Magnetic moments of La2Rh3Ni2C4 (Fmmm)

The starting structure is that of La2Rh5B4 (Fmmm), with the Rh on one of its sites replaced by Ni, and B replaced by C.

Method
VASP relaxed the atoms and the lattice in PBE, with PBE PAW potentials (C, Ni_pv, Rh_pv, La), a 520 eV cutoff, Gaussian smearing of 0.1 eV and 6×6×6 k-points along the computed cell's own vectors. The spins are collinear and spin–orbit coupling is left out, so no moment has an orbital part. An atom's moment is the part within a sphere round it, so the atoms' moments needn't add up to the cell's.

Computing times, on virtual CPUs of a shared server
Method | k-points | Work | Runs | Total CPU time
PBE (VASP) | 6×6×6 | 1 cell of 11 atoms, relaxed | 12 | 6.1 h
A total includes any relaxation, mostly from another method's geometry, and further runs for band edges, spin states, other properties or references, whose cells and meshes can differ.

A machine-learned potential finds that the relaxed structure, once disturbed, distorts and gains about 68 meV per atom or more. The PBE formation energy is against the pure elements, each relaxed by the same method, and has no fitted corrections. In a test on known compounds, such values lay typically 0.05 eV per atom from measured enthalpies, and over 0.18 in one case of ten.

Structure
The crystal is orthorhombic (Fmmm). Its 11-atom cell in POSCAR format:
La2Rh3Ni2C4
1.0
0 5.3627 5.1846
2.6175 0 5.1846
2.6175 5.3627 0
C Ni Rh La
4 2 3 2
Direct
0.7809 0.4621 0.5379
0.2191 0.5379 0.4621
0.5379 0.2191 0.7809
0.4621 0.7809 0.2191
0.5 0.5 0
0 0 0.5
0.75 0.75 0.75
0.5 0.5 0.5
0.25 0.25 0.25
0.8391 0.8391 0.1609
0.1609 0.1609 0.8391

Spin moments in μB, in the same order of atoms:
PBE: 0.00 0.00 0.00 0.00 0.00 0.00 0.00 0.00 0.00 0.00 0.00

Results
Net spin moment of the 11-atom cell: PBE gives 0.00 μB
Formation energy: PBE gives 0.087 eV/atom
Volume: PBE gives 13.23 Å³ per atom

In PBE the state given has no atom with a moment of 0.1 μB or more, and no gap or one of under 0.1 eV. Its spins started with sizes of 1.5 μB on Ni. The crystal was first relaxed from a start with parallel spins, and two other patterns of signs were then tried at that geometry. Both ended with much the same moments as the first. An order that wasn't tried may lie lower. The relaxation kept the symmetry of the atoms and their starting spins. Any distortions of under 0.02 Å were then averaged out.

As the formation energy is positive, the crystal is unstable against its elements in this method.